Relaxed structures from a DFT study of interstitial Cr in HfS2 (P-3m1)

They can include metastable forms and reference structures, such as a clean host or a free molecule. Learned potentials proposed many of the starting structures, and made any amorphous part.

A periodic cell (CrHf18S36, charge +4, atomic moments summing to 2 μB), relaxed in r2SCAN+rVV10:
55
Lattice="10.8913 0 0 5.4457 9.4321 0 0 0 11.7602" pbc="T T T"
Hf 3.671 0.032 0.038
Hf 7.243 0.028 0.032
Hf 1.864 3.156 0.045
Hf 9.038 3.152 0.044
Hf 7.259 6.246 0.048
Hf 3.642 6.253 0.049
Hf 5.45 3.146 0.124
Hf 10.897 6.287 0.068
S 10.895 1.971 1.47
S 3.623 2.086 1.514
S 7.286 2.078 1.512
S 9.072 5.228 1.49
S 12.721 5.231 1.492
S 5.449 5.263 1.515
S 7.157 8.448 1.466
S 10.899 8.399 1.483
S 14.631 8.447 1.47
Cr 0.002 0.002 2.938
S 1.711 0.99 4.402
S 5.437 1.038 4.389
S 9.184 0.988 4.408
S 3.622 4.199 4.381
S 7.271 4.209 4.383
S 10.89 4.173 4.359
S 9.055 7.358 4.359
S 12.719 7.353 4.362
S 5.446 7.465 4.405
Hf 5.447 3.148 5.805
Hf 9.083 3.19 5.826
Hf 12.697 3.181 5.824
Hf 7.305 6.285 5.829
Hf 10.889 6.29 5.75
Hf 14.479 6.274 5.828
Hf 9.096 9.407 5.84
Hf 12.666 9.412 5.836
Hf 16.334 9.43 6.161
S 3.606 2.093 7.216
S 7.284 2.088 7.22
S 5.443 5.275 7.21
S 9.091 5.254 7.248
S 12.679 5.256 7.24
S 10.888 8.362 7.248
S 10.89 2.175 7.331
S 7.324 8.353 7.345
S 14.453 8.35 7.332
S 1.886 1.085 10.295
S 9.017 1.083 10.29
S 5.45 7.262 10.305
S 5.452 1.075 10.385
S 3.66 4.179 10.393
S 7.249 4.181 10.388
S 10.902 4.159 10.424
S 12.735 7.342 10.415
S 9.059 7.353 10.418
Hf 0.009 0.008 11.473

A periodic cell (CrHf18S36, charge +2, atomic moments summing to 3.4 μB), relaxed in r2SCAN+rVV10:
55
Lattice="10.8913 0 0 5.4457 9.4321 0 0 0 11.7602" pbc="T T T"
Hf 3.668 0.07 0.02
Hf 7.245 0.066 0.014
Hf 10.9 6.33 0.018
Hf 5.451 3.19 0.068
S 10.896 2.085 1.375
S 9.07 5.283 1.439
S 12.73 5.284 1.441
S 7.175 8.478 1.417
S 14.62 8.478 1.426
S 3.615 2.143 1.463
S 7.288 2.139 1.46
S 5.449 5.301 1.471
S 10.9 8.438 1.453
Cr 10.892 0.017 2.935
S 1.721 0.994 4.437
S 5.438 1.034 4.414
S 9.167 0.994 4.449
S 3.614 4.188 4.425
S 7.271 4.192 4.427
S 10.891 4.17 4.397
S 9.051 7.334 4.404
S 12.726 7.329 4.406
S 5.447 7.387 4.492
Hf 5.444 3.143 5.85
Hf 10.886 6.283 5.797
Hf 12.672 9.404 5.847
Hf 9.087 3.181 5.869
Hf 12.691 3.17 5.866
Hf 3.616 6.26 5.874
Hf 7.273 6.27 5.875
Hf 9.093 9.404 5.851
Hf 5.44 9.405 6.156
S 3.604 2.074 7.251
S 7.28 2.074 7.251
S 5.446 5.227 7.291
S 9.096 5.239 7.291
S 12.681 5.239 7.282
S 10.887 8.359 7.272
S 10.889 2.141 7.358
S 14.456 8.35 7.358
S 7.322 8.352 7.365
S 1.886 1.124 10.267
S 9.019 1.121 10.264
S 3.658 4.235 10.34
S 7.244 4.232 10.336
S 10.9 4.246 10.336
S 5.452 7.333 10.267
S 5.452 1.113 10.354
S 9.06 7.398 10.378
S 12.739 7.396 10.373
Hf 10.904 0.068 11.471
Hf 9.07 3.205 11.752
Hf 12.728 3.212 11.754
Hf 3.651 6.301 11.758
Hf 7.251 6.291 11.758

A periodic cell (CrHf18S36, atomic moments summing to 3.4 μB), relaxed in r2SCAN+rVV10:
55
Lattice="10.8913 0 0 5.4457 9.4321 0 0 0 11.7602" pbc="T T T"
Hf 3.651 0.021 0.015
Hf 7.265 0.018 0.014
Hf 5.453 3.145 0.047
Hf 9.067 3.144 0.003
Hf 1.842 3.155 0.006
Hf 3.64 6.284 0.008
Hf 7.26 6.279 0.002
Hf 10.902 6.289 0.016
S 10.897 2.038 1.407
S 9.069 5.232 1.443
S 12.727 5.241 1.449
S 7.216 8.418 1.412
S 10.906 8.389 1.445
S 14.588 8.423 1.423
S 3.626 2.093 1.466
S 7.28 2.094 1.471
S 5.454 5.256 1.464
Cr 0.002 0.001 2.938
S 1.754 1.013 4.45
S 5.433 1.046 4.43
S 3.614 4.195 4.423
S 7.271 4.206 4.432
S 10.887 4.18 4.408
S 9.061 7.342 4.4
S 12.715 7.343 4.407
S 9.126 1.018 4.462
S 5.444 7.397 4.466
Hf 10.886 6.291 5.825
Hf 5.437 3.149 5.857
Hf 9.081 3.157 5.871
Hf 12.702 3.153 5.864
Hf 7.277 6.295 5.871
Hf 14.5 6.28 5.867
Hf 9.074 9.415 5.86
Hf 12.691 9.415 5.859
Hf 5.445 9.425 6.089
S 3.618 2.087 7.285
S 7.258 2.09 7.28
S 5.444 5.249 7.288
S 9.08 5.244 7.29
S 12.688 5.237 7.292
S 10.879 8.376 7.289
S 10.889 2.137 7.352
S 7.294 8.356 7.364
S 14.475 8.352 7.356
S 1.868 1.082 10.278
S 5.461 1.06 10.345
S 9.047 1.08 10.273
S 3.651 4.2 10.341
S 7.261 4.192 10.344
S 10.9 4.189 10.346
S 5.453 7.299 10.281
S 12.722 7.346 10.348
S 9.082 7.347 10.354
Hf 0.007 0.01 11.546

A periodic cell (CrHf18S36, charge +1, atomic moments summing to 4 μB), relaxed in r2SCAN+rVV10:
55
Lattice="10.8913 0 0 5.4457 9.4321 0 0 0 11.7602" pbc="T T T"
Hf 3.653 0.033 0
Hf 1.845 3.174 0.002
Hf 5.448 3.169 0.037
Hf 9.059 3.173 0.001
S 10.896 2.047 1.39
S 5.452 5.279 1.448
S 9.077 5.26 1.438
S 12.716 5.263 1.432
S 7.208 8.435 1.388
S 10.897 8.418 1.44
S 14.583 8.437 1.387
S 3.629 2.107 1.455
S 7.27 2.111 1.452
Cr 10.891 0.017 2.937
S 5.444 1.052 4.426
S 3.627 4.21 4.434
S 7.266 4.215 4.428
S 10.888 4.193 4.418
S 9.069 7.361 4.413
S 12.712 7.365 4.413
S 1.756 1.036 4.478
S 9.133 1.039 4.479
S 5.446 7.422 4.479
Hf 10.891 6.303 5.827
Hf 3.643 0.007 5.867
Hf 7.245 0.008 5.867
Hf 5.452 3.156 5.87
Hf 9.077 3.182 5.873
Hf 12.707 3.182 5.875
Hf 7.284 6.301 5.867
Hf 14.496 6.298 5.867
Hf 10.889 0.017 6.132
S 3.625 2.107 7.291
S 7.266 2.109 7.294
S 5.444 5.262 7.282
S 9.086 5.266 7.298
S 12.694 5.264 7.299
S 10.889 8.39 7.291
S 10.891 2.17 7.367
S 7.308 8.375 7.367
S 14.471 8.374 7.363
S 1.871 1.098 10.265
S 5.451 1.085 10.331
S 9.033 1.098 10.262
S 3.646 4.208 10.325
S 7.254 4.207 10.329
S 10.898 4.209 10.345
S 5.451 7.303 10.258
S 9.074 7.364 10.333
S 12.718 7.364 10.332
Hf 10.899 0.023 11.495
Hf 3.635 6.29 11.749
Hf 7.248 0.032 11.757
Hf 7.263 6.29 11.753
Hf 10.891 6.317 11.755

A periodic cell (CrHf18S36, charge +3, atomic moments summing to 2.6 μB), relaxed in r2SCAN+rVV10:
55
Lattice="10.8913 0 0 5.4457 9.4321 0 0 0 11.7602" pbc="T T T"
Hf 3.668 0.03 0.03
Hf 7.234 0.014 0.027
Hf 1.862 3.157 0.031
Hf 9.042 3.164 0.035
Hf 7.259 6.25 0.036
Hf 3.636 6.253 0.034
Hf 5.445 3.146 0.124
Hf 10.895 6.286 0.058
S 10.894 1.965 1.458
S 3.616 2.084 1.507
S 7.288 2.077 1.496
S 9.068 5.237 1.478
S 12.72 5.228 1.476
S 5.449 5.27 1.503
S 7.152 8.449 1.457
S 10.888 8.396 1.472
S 14.636 8.446 1.459
Cr 0.002 0.001 2.938
S 1.705 0.989 4.414
S 5.453 1.036 4.399
S 9.189 0.987 4.418
S 3.622 4.209 4.398
S 7.272 4.201 4.397
S 10.893 4.166 4.371
S 9.055 7.361 4.376
S 12.723 7.353 4.365
S 5.447 7.47 4.416
Hf 10.895 6.291 5.75
Hf 5.446 3.146 5.815
Hf 9.082 3.187 5.838
Hf 12.706 3.183 5.839
Hf 7.301 6.275 5.838
Hf 14.477 6.28 5.841
Hf 9.106 9.422 5.846
Hf 12.673 9.406 5.844
Hf 10.881 0 6.181
S 3.608 2.092 7.236
S 7.283 2.078 7.229
S 5.438 5.274 7.223
S 10.896 2.176 7.344
S 9.099 5.255 7.252
S 12.684 5.256 7.251
S 7.328 8.354 7.344
S 10.893 8.359 7.253
S 14.458 8.352 7.353
S 1.883 1.085 10.281
S 9.014 1.084 10.292
S 5.446 7.26 10.289
S 5.448 1.077 10.382
S 3.657 4.179 10.382
S 7.242 4.182 10.382
S 10.903 4.162 10.407
S 12.733 7.342 10.398
S 9.058 7.358 10.405
Hf 0.015 0.003 11.453

A periodic cell (CrHf18S36, charge +3, net moment 3 μB), relaxed in HSE06:
55
Lattice="10.8913 0 0 5.4457 9.4321 0 0 0 11.7602" pbc="T T T"
Hf 3.675 0.023 0.036
Hf 7.238 0.019 0.034
Hf 1.86 3.166 0.039
Hf 9.04 3.159 0.041
Hf 7.257 6.249 0.042
Hf 3.639 6.254 0.042
Hf 5.448 3.146 0.128
Hf 10.892 6.285 0.055
S 10.895 1.955 1.46
S 3.61 2.08 1.51
S 7.29 2.076 1.509
S 9.068 5.234 1.481
S 12.718 5.238 1.482
S 5.45 5.272 1.513
S 10.898 8.392 1.479
S 7.142 8.456 1.458
S 14.643 8.451 1.467
Cr 0.002 0.002 2.937
S 1.698 0.984 4.406
S 5.443 1.042 4.394
S 9.199 0.98 4.416
S 3.623 4.198 4.391
S 7.272 4.203 4.394
S 10.892 4.164 4.36
S 9.052 7.36 4.364
S 12.73 7.357 4.362
S 5.446 7.481 4.414
Hf 10.893 6.29 5.745
Hf 5.448 3.149 5.818
Hf 9.084 3.188 5.832
Hf 12.702 3.181 5.831
Hf 7.303 6.279 5.832
Hf 14.48 6.27 5.834
Hf 9.102 9.417 5.839
Hf 12.666 9.413 5.837
Hf 10.889 0.003 6.184
S 3.604 2.089 7.23
S 7.289 2.082 7.229
S 5.444 5.278 7.223
S 9.1 5.257 7.249
S 12.68 5.256 7.246
S 10.89 8.356 7.249
S 10.895 2.184 7.349
S 14.451 8.346 7.342
S 7.335 8.348 7.352
S 1.891 1.09 10.291
S 9.006 1.088 10.283
S 5.446 7.252 10.285
S 5.451 1.08 10.385
S 3.661 4.179 10.387
S 7.241 4.18 10.385
S 10.897 4.158 10.408
S 12.736 7.346 10.404
S 9.053 7.354 10.404
Hf 0.007 0.002 11.45

A periodic cell (CrHf18S36, charge +2, net moment 4 μB), relaxed in HSE06:
55
Lattice="10.8913 0 0 5.4457 9.4321 0 0 0 11.7602" pbc="T T T"
Hf 3.667 0.078 0.018
Hf 7.244 0.075 0.015
Hf 3.645 6.308 0
Hf 10.899 6.338 0.012
Hf 5.452 3.199 0.068
S 10.897 2.105 1.352
S 9.072 5.288 1.43
S 12.724 5.288 1.434
S 10.899 8.443 1.446
S 7.176 8.49 1.411
S 14.622 8.488 1.415
S 3.61 2.154 1.457
S 7.295 2.15 1.456
S 5.45 5.313 1.468
Cr 10.893 0.019 2.934
S 5.439 1.03 4.42
S 3.615 4.182 4.434
S 7.272 4.185 4.437
S 10.89 4.161 4.394
S 9.046 7.322 4.408
S 12.731 7.318 4.411
S 1.719 0.985 4.45
S 9.166 0.982 4.456
S 5.445 7.368 4.514
Hf 10.886 6.274 5.797
Hf 12.673 9.395 5.849
Hf 5.444 3.135 5.853
Hf 9.09 3.167 5.867
Hf 12.69 3.163 5.865
Hf 3.609 6.249 5.888
Hf 7.279 6.257 5.888
Hf 9.094 9.395 5.851
Hf 5.438 9.398 6.158
S 3.602 2.065 7.251
S 7.283 2.064 7.251
S 5.446 5.222 7.297
S 9.104 5.228 7.292
S 12.671 5.23 7.288
S 10.888 8.349 7.27
S 10.892 2.138 7.361
S 7.327 8.345 7.367
S 14.449 8.341 7.363
S 1.893 1.132 10.262
S 9.013 1.126 10.262
S 3.669 4.242 10.337
S 7.237 4.243 10.336
S 10.899 4.251 10.329
S 5.447 7.333 10.269
S 5.452 1.124 10.356
S 9.061 7.41 10.376
S 12.738 7.408 10.372
Hf 10.906 0.075 11.47
Hf 9.064 3.217 11.738
Hf 12.734 3.223 11.738
Hf 7.254 6.306 11.759

A periodic cell (CrHf18S36, charge +1, net moment 5 μB), relaxed in HSE06:
55
Lattice="10.8913 0 0 5.4457 9.4321 0 0 0 11.7602" pbc="T T T"
Hf 5.448 3.164 0.034
Hf 9.063 3.171 0
S 10.896 2.044 1.386
S 3.624 2.105 1.444
S 7.273 2.106 1.441
S 5.449 5.276 1.438
S 9.076 5.26 1.427
S 12.713 5.261 1.423
S 7.213 8.431 1.377
S 10.897 8.41 1.427
S 14.578 8.431 1.377
Cr 10.892 0.019 2.934
S 5.444 1.062 4.441
S 3.628 4.212 4.443
S 7.265 4.213 4.439
S 10.891 4.196 4.427
S 9.068 7.367 4.424
S 12.716 7.368 4.423
S 1.764 1.041 4.489
S 9.129 1.041 4.488
S 5.447 7.429 4.48
Hf 10.891 6.307 5.832
Hf 3.648 0.011 5.875
Hf 7.242 0.009 5.872
Hf 5.451 3.163 5.879
Hf 9.079 3.187 5.877
Hf 12.707 3.184 5.882
Hf 7.279 6.302 5.867
Hf 14.504 6.301 5.868
Hf 10.889 0.021 6.119
S 3.622 2.11 7.293
S 7.271 2.11 7.291
S 5.446 5.269 7.286
S 9.089 5.271 7.298
S 12.695 5.27 7.297
S 10.891 8.386 7.297
S 10.89 2.173 7.367
S 7.309 8.375 7.361
S 14.47 8.375 7.36
S 1.871 1.097 10.267
S 5.45 1.086 10.329
S 9.031 1.097 10.266
S 3.645 4.202 10.328
S 7.252 4.2 10.33
S 10.896 4.204 10.34
S 5.45 7.3 10.259
S 9.071 7.363 10.336
S 12.718 7.362 10.332
Hf 10.898 0.02 11.508
Hf 3.633 6.288 11.743
Hf 7.262 6.286 11.748
Hf 10.891 6.311 11.747
Hf 3.654 0.031 11.755
Hf 7.247 0.028 11.751
Hf 1.838 3.172 11.759

A periodic cell (CrHf18S36, net moment 4 μB), relaxed in HSE06:
55
Lattice="10.8913 0 0 5.4457 9.4321 0 0 0 11.7602" pbc="T T T"
Hf 3.653 0.014 0.005
Hf 7.257 0.006 0.001
Hf 5.451 3.145 0.037
Hf 10.9 6.285 0.005
S 10.896 2.038 1.401
S 9.07 5.235 1.442
S 12.725 5.239 1.442
S 7.224 8.409 1.403
S 10.902 8.38 1.44
S 14.576 8.413 1.413
S 3.623 2.087 1.458
S 7.283 2.087 1.457
S 5.452 5.257 1.457
Cr 0.002 0.002 2.937
S 5.439 1.056 4.434
S 3.617 4.197 4.43
S 7.27 4.201 4.431
S 10.888 4.178 4.416
S 9.058 7.349 4.417
S 12.718 7.349 4.416
S 1.765 1.024 4.46
S 9.117 1.027 4.471
S 5.445 7.397 4.473
Hf 10.89 6.291 5.836
Hf 5.441 3.151 5.868
Hf 9.076 3.162 5.879
Hf 12.706 3.157 5.877
Hf 7.27 6.283 5.877
Hf 14.503 6.281 5.875
Hf 9.084 9.43 5.872
Hf 12.688 9.423 5.869
Hf 10.889 0 6.081
S 3.624 2.1 7.304
S 7.258 2.095 7.295
S 5.439 5.246 7.304
S 9.084 5.247 7.302
S 12.693 5.242 7.306
S 10.884 8.374 7.303
S 10.888 2.144 7.359
S 7.298 8.356 7.36
S 14.473 8.356 7.361
S 1.868 1.079 10.272
S 5.456 1.062 10.331
S 9.043 1.079 10.274
S 3.648 4.194 10.328
S 7.258 4.189 10.332
S 10.903 4.19 10.33
S 5.454 7.292 10.274
S 9.082 7.341 10.338
S 12.717 7.336 10.33
Hf 0.007 0.004 11.552
Hf 1.838 3.154 11.759
Hf 9.071 3.153 11.757
Hf 3.636 6.28 11.756
Hf 7.264 6.275 11.754

A periodic cell (CrHf18S36, charge +3, net moment 3 μB), relaxed in DD-RSH-CAM:
55
Lattice="10.8913 0 0 5.4457 9.4321 0 0 0 11.7602" pbc="T T T"
Hf 3.672 0.031 0.033
Hf 7.233 0.024 0.032
Hf 1.867 3.16 0.037
Hf 9.034 3.16 0.04
Hf 3.641 6.249 0.04
Hf 7.254 6.244 0.04
Hf 5.448 3.144 0.129
Hf 10.894 6.286 0.056
S 10.893 1.952 1.444
S 7.138 8.456 1.444
S 14.649 8.457 1.446
S 3.615 2.083 1.514
S 7.287 2.077 1.509
S 9.068 5.235 1.478
S 12.721 5.233 1.479
S 5.448 5.268 1.513
S 10.893 8.397 1.476
Cr 0.002 0.002 2.937
S 1.691 0.979 4.427
S 5.448 1.039 4.397
S 9.203 0.98 4.429
S 3.621 4.204 4.395
S 7.273 4.201 4.395
S 10.893 4.168 4.361
S 9.053 7.359 4.364
S 12.726 7.353 4.359
S 5.448 7.485 4.428
Hf 10.893 6.292 5.745
Hf 5.447 3.149 5.817
Hf 9.087 3.192 5.833
Hf 12.7 3.187 5.833
Hf 7.307 6.277 5.833
Hf 14.474 6.276 5.837
Hf 9.108 9.412 5.841
Hf 12.669 9.405 5.84
Hf 16.327 9.431 6.212
S 3.6 2.087 7.226
S 7.292 2.079 7.223
S 5.442 5.282 7.219
S 12.678 5.26 7.248
S 9.104 5.258 7.251
S 10.893 8.353 7.252
S 10.896 2.19 7.35
S 7.34 8.346 7.35
S 14.443 8.341 7.359
S 1.897 1.095 10.275
S 9.001 1.09 10.284
S 5.445 7.246 10.283
S 5.448 1.083 10.382
S 3.663 4.177 10.385
S 7.237 4.178 10.383
S 10.899 4.153 10.414
S 12.74 7.349 10.407
S 9.049 7.357 10.411
Hf 0.014 0.004 11.422

A periodic cell (CrHf18S36, charge +2, net moment 4 μB), relaxed in DD-RSH-CAM:
55
Lattice="10.8913 0 0 5.4457 9.4321 0 0 0 11.7602" pbc="T T T"
Hf 3.67 0.078 -0.001
Hf 10.895 6.348 0.006
Hf 5.452 3.2 0.066
S 10.896 2.107 1.339
S 9.071 5.289 1.427
S 12.724 5.291 1.426
S 7.178 8.489 1.388
S 10.9 8.451 1.445
S 14.616 8.488 1.396
S 7.299 2.149 1.451
S 3.605 2.152 1.452
S 5.451 5.32 1.466
Cr 10.893 0.019 2.933
S 5.441 1.021 4.422
S 10.891 4.147 4.407
S 3.622 4.184 4.438
S 7.266 4.185 4.436
S 9.041 7.324 4.416
S 12.736 7.321 4.414
S 1.725 0.984 4.469
S 9.163 0.983 4.477
S 5.445 7.364 4.525
Hf 10.889 6.273 5.801
Hf 5.446 3.125 5.861
Hf 9.076 3.165 5.88
Hf 12.705 3.159 5.88
Hf 3.611 6.25 5.905
Hf 7.274 6.252 5.904
Hf 9.098 9.398 5.869
Hf 12.672 9.395 5.868
Hf 5.44 9.39 6.184
S 3.613 2.065 7.278
S 7.275 2.062 7.276
S 5.442 5.208 7.316
S 9.107 5.23 7.308
S 12.671 5.23 7.305
S 10.889 8.342 7.291
S 10.89 2.141 7.372
S 7.333 8.341 7.391
S 14.446 8.34 7.389
S 1.895 1.132 10.238
S 9.009 1.132 10.234
S 5.451 7.333 10.248
S 5.453 1.132 10.336
S 3.671 4.243 10.321
S 7.233 4.243 10.317
S 10.898 4.264 10.311
S 9.061 7.409 10.353
S 12.733 7.405 10.352
Hf 10.901 0.08 11.441
Hf 9.065 3.22 11.721
Hf 12.731 3.224 11.72
Hf 3.645 6.313 11.746
Hf 7.257 6.306 11.746
Hf 7.244 0.076 11.757

A periodic cell (CrHf18S36, charge +1, net moment 5 μB), relaxed in DD-RSH-CAM:
55
Lattice="10.8913 0 0 5.4457 9.4321 0 0 0 11.7602" pbc="T T T"
Hf 1.848 3.161 0.01
Hf 9.05 3.154 0.01
Hf 5.451 3.149 0.051
S 10.893 1.983 1.409
S 9.066 5.24 1.439
S 12.723 5.244 1.44
S 5.448 5.263 1.448
S 7.204 8.415 1.357
S 10.897 8.395 1.42
S 14.583 8.421 1.362
S 3.623 2.078 1.458
S 7.276 2.077 1.462
Cr 10.893 0.02 2.934
S 5.444 1.077 4.445
S 3.619 4.229 4.425
S 7.273 4.231 4.426
S 10.893 4.21 4.419
S 9.065 7.396 4.406
S 12.719 7.395 4.407
S 1.757 1.052 4.505
S 9.137 1.057 4.509
S 5.447 7.489 4.457
Hf 10.892 6.325 5.815
Hf 3.652 0.02 5.891
Hf 7.236 0.019 5.89
Hf 5.447 3.188 5.87
Hf 9.079 3.21 5.891
Hf 12.712 3.204 5.892
Hf 7.29 6.317 5.856
Hf 14.493 6.311 5.857
Hf 10.889 0.043 6.174
S 3.629 2.128 7.306
S 7.263 2.129 7.3
S 5.446 5.299 7.276
S 9.087 5.293 7.303
S 12.696 5.29 7.302
S 10.893 8.389 7.316
S 10.895 2.202 7.396
S 7.315 8.373 7.382
S 14.468 8.369 7.377
S 1.872 1.103 10.249
S 9.027 1.099 10.243
S 5.447 7.271 10.23
S 5.448 1.084 10.311
S 3.645 4.183 10.325
S 7.255 4.18 10.322
S 9.079 7.343 10.327
S 12.711 7.345 10.321
S 10.893 4.171 10.35
Hf 5.452 9.429 11.453
Hf 3.659 0.022 11.736
Hf 7.244 0.022 11.735
Hf 3.63 6.269 11.734
Hf 7.261 6.262 11.735
Hf 10.893 6.281 11.756

A periodic cell (CrHf18S36, net moment 4 μB), relaxed in DD-RSH-CAM:
55
Lattice="10.8913 0 0 5.4457 9.4321 0 0 0 11.7602" pbc="T T T"
Hf 7.251 0.037 0.01
Hf 5.469 3.145 0.047
Hf 3.662 6.262 0.004
Hf 10.914 6.293 0.012
S 10.912 2.03 1.384
S 9.089 5.234 1.435
S 12.739 5.236 1.448
S 7.247 8.407 1.369
S 10.913 8.391 1.445
S 14.639 8.445 1.424
S 3.641 2.082 1.457
S 7.303 2.098 1.468
S 5.479 5.253 1.463
Cr 10.887 0.009 2.946
S 1.712 0.991 4.442
S 5.428 1.043 4.431
S 3.603 4.198 4.425
S 7.258 4.203 4.443
S 10.861 4.179 4.41
S 9.041 7.338 4.401
S 12.699 7.351 4.418
S 9.092 1.026 4.507
S 5.43 7.399 4.49
Hf 10.873 6.292 5.827
Hf 5.423 3.138 5.855
Hf 9.057 3.169 5.905
Hf 12.683 3.171 5.865
Hf 7.276 6.282 5.899
Hf 14.468 6.272 5.885
Hf 9.082 9.402 5.868
Hf 12.653 9.412 5.894
Hf 16.301 9.422 6.136
S 3.59 2.077 7.279
S 7.234 2.085 7.309
S 5.42 5.238 7.295
S 9.08 5.246 7.323
S 12.664 5.231 7.315
S 10.859 8.348 7.325
S 10.882 2.148 7.372
S 7.291 8.349 7.381
S 14.444 8.331 7.389
S 1.898 1.105 10.242
S 5.483 1.088 10.312
S 9.045 1.086 10.254
S 3.675 4.209 10.322
S 7.263 4.192 10.309
S 10.92 4.205 10.332
S 5.46 7.288 10.255
S 9.101 7.353 10.324
S 12.752 7.363 10.361
Hf 0.041 0.016 11.485
Hf 3.685 0.024 11.741
Hf 1.868 3.163 11.75
Hf 9.073 3.158 11.738
Hf 7.287 6.261 11.732

A periodic cell (CrHf18S36, charge +2, net moment 4 μB), relaxed in DD-RSH-CAM:
55
Lattice="10.8913 0 0 5.4457 9.4321 0 0 0 11.7602" pbc="T T T"
Hf 1.869 3.154 0.013
Hf 3.659 6.247 0.016
Hf 10.908 6.278 0.02
Hf 5.465 3.137 0.079
S 7.236 8.4 1.343
S 10.911 1.995 1.402
S 9.08 5.222 1.438
S 10.914 8.388 1.44
S 14.628 8.429 1.408
S 3.635 2.063 1.462
S 7.297 2.076 1.477
S 12.733 5.23 1.456
S 5.479 5.255 1.469
Cr 10.873 0.008 2.946
S 5.395 1.066 4.449
S 3.568 4.22 4.439
S 10.822 4.191 4.428
S 8.996 7.377 4.431
S 12.667 7.386 4.433
S 1.671 1.02 4.485
S 9.062 1.05 4.546
S 7.218 4.217 4.451
S 5.39 7.454 4.491
Hf 10.837 6.311 5.817
Hf 3.607 0.015 5.897
Hf 7.17 0.019 5.92
Hf 5.393 3.17 5.875
Hf 9.015 3.198 5.917
Hf 12.644 3.202 5.879
Hf 7.233 6.294 5.896
Hf 14.433 6.295 5.882
Hf 10.816 0.021 6.198
S 3.55 2.123 7.29
S 7.202 2.125 7.327
S 5.38 5.284 7.293
S 9.041 5.291 7.321
S 12.63 5.275 7.304
S 10.823 8.374 7.321
S 10.848 2.192 7.398
S 7.268 8.378 7.389
S 14.4 8.36 7.401
S 1.899 1.088 10.253
S 5.479 1.076 10.332
S 9.035 1.07 10.255
S 7.259 4.155 10.332
S 5.453 7.258 10.254
S 9.097 7.323 10.329
S 3.673 4.173 10.351
S 10.913 4.158 10.367
S 12.752 7.336 10.371
Hf 5.479 9.43 11.453
Hf 3.687 -0.001 11.733
Hf 7.283 6.247 11.736
Hf 7.255 0.018 11.759
Hf 9.057 3.141 11.759
